Relaxed structures: Ga2AlPAs2

One point defect at a time was put into Ga2AlPAs2: Ga-on-As antisite (next to 4 Ga); Al-on-As antisite (next to 3 Al and 1 Ga); Ga-on-As antisite (next to 3 Al and 1 Ga). The perfect cell has 24 atoms. Its lattice was held, and the atoms relaxed.

A neutral Ga-on-As antisite (next to 4 Ga) in Ga2AlPAs2 (P3m1), 24-atom cell, relaxed in PBE (Quantum ESPRESSO):
{"group": "P3m1", "cell": {"a": 8.011, "c": 9.803}, "sites": [["Al", "1c", "2/3", "1/3", 0.679], ["Al", "3d", 0.1682, 0.3365, 0.672], ["As", "1b", "1/3", "2/3", 0.5821], ["As", "3d", 0.3353, 0.1676, 0.5912], ["As", "3d", 0.5004, 0.0008, 0.246], ["Ga", "1a", 0, 0, 0.2368], ["Ga", "1a", 0, 0, 0.9897], ["Ga", "1b", "1/3", "2/3", 0.3307], ["Ga", "3d", 0.0018, 0.5009, 0.9915], ["Ga", "3d", 0.332, 0.166, 0.34], ["P", "1c", "2/3", "1/3", 0.9199], ["P", "3d", 0.1675, 0.335, 0.9132]]}

A neutral Al-on-As antisite (next to 3 Al and 1 Ga) in Ga2AlPAs2 (P3m1), 24-atom cell, relaxed in PBE (Quantum ESPRESSO):
{"group": "P3m1", "cell": {"a": 8.011, "c": 9.803}, "sites": [["Al", "1b", "1/3", "2/3", 0.5767], ["Al", "1c", "2/3", "1/3", 0.6715], ["Al", "3d", 0.1624, 0.3248, 0.6813], ["As", "1a", 0, 0, 0.2526], ["As", "3d", 0.3348, 0.1674, 0.5848], ["As", "3d", 0.5001, 0.0003, 0.2424], ["Ga", "1a", 0, 0, 0.0021], ["Ga", "1b", "1/3", "2/3", 0.3293], ["Ga", "3d", 0.3359, 0.1679, 0.3308], ["Ga", "3d", 0.5017, 0.0034, 0.9913], ["P", "1c", "2/3", "1/3", 0.9115], ["P", "3d", 0.1649, 0.3299, 0.9214]]}

A neutral Ga-on-As antisite (next to 3 Al and 1 Ga) in Ga2AlPAs2 (P3m1), 24-atom cell, relaxed in PBE (Quantum ESPRESSO):
{"group": "P3m1", "cell": {"a": 8.011, "c": 9.803}, "sites": [["Al", "1c", "2/3", "1/3", 0.6718], ["Al", "3d", 0.165, 0.33, 0.6793], ["As", "1a", 0, 0, 0.251], ["As", "3d", 0, 0.5, 0.2436], ["As", "3d", 0.3343, 0.1671, 0.5854], ["Ga", "1a", 0, 0, 0.9996], ["Ga", "1b", "1/3", "2/3", 0.3322], ["Ga", "1b", "1/3", "2/3", 0.5778], ["Ga", "3d", 0.3353, 0.1676, 0.3315], ["Ga", "3d", 0.5013, 0.0027, 0.9919], ["P", "1c", "2/3", "1/3", 0.9124], ["P", "3d", 0.1655, 0.3309, 0.9201]]}
